Crystal record: Pb2SrCaS4 (P2/m)

Pb2SrCaS4 was modelled from Ba2SrCaTe4 (P2/m) by replacing Ba by Pb, then replacing Te by S.

Structure relaxed by HSE06 in the program VASP. Also run on that structure: G0W0@HSE06 (VASP). Relaxed separately: r2SCAN (VASP).

Computing times, on virtual CPUs of a shared Intel Xeon server
Method | k-points | One run
HSE06 (VASP) | 2×4×2 | not given
r2SCAN (VASP) | 4×6×4 | not given
GLLB-SC (GPAW) | 4×6×4 | 3.2 min on 2 CPUs
HSE12 (VASP) | 2×3×2 | not given
G0W0@HSE06 (VASP) | 2×3×2 | not given
evGW@r2SCAN (VASP) | 2×3×2 | not given
One run is the wall time to compute the 8-atom cell from scratch, at fixed geometry with those k-points, plus any analysis of its bands, orbitals and charges, which differs between methods. Semilocal runs correct the energies, forces and stresses of HSE06 (VASP) for a coarse k-mesh, and a single run's time leaves them out.

The G0W0@HSE06 gap is rough, as its basis and k-mesh aren't fully converged. Spin-orbit coupling is left out of the properties listed below, though the crystal holds Pb. The formation energy's elemental references include the S8 molecule. The HSE06 k-mesh is coarse, which can put its gap about 0.05 eV off.

Property | HSE06 | G0W0@HSE06 | r2SCAN
Band gap (eV) | 2.40 | 2.71 | 2.11
Formation energy (eV/atom) | −1.404 | n/a | −1.547
Volume per atom (Å³) | 26.13 | n/a | 26.21
Harmonic-mean electron mass (m_e) | 0.285 | n/a | 0.299
Harmonic-mean hole mass (m_e) | 0.36 | n/a | 0.37

In HSE06 the gap is direct; the valence edge is mainly S p and Pb s; the conduction edge is mainly Pb p and S s. evGW@r2SCAN tends to overestimate gaps. The self-consistent evGW@r2SCAN in the program VASP gives a band gap of 2.79 eV. rMGGAC in the program VASP has no result, as it failed a test of convergence.

At 0 K, the machine-learned potential PET-MAD-S 1.6 finds no imaginary vibration in a supercell of 16 atoms.

{"space_group": "P2/m (No. 10)", "abc_angstrom": [7.252, 4.187, 7.296], "angles": [90, 109.33, 90], "sites": [["Ca", "1g", 0.5, 0, 0.5], ["Sr", "1f", 0, 0.5, 0.5], ["S", "2m", 0.2544, 0, 0.7437], ["S", "2n", 0.2595, 0.5, 0.2601], ["Pb", "1a", 0, 0, 0], ["Pb", "1e", 0.5, 0.5, 0]]}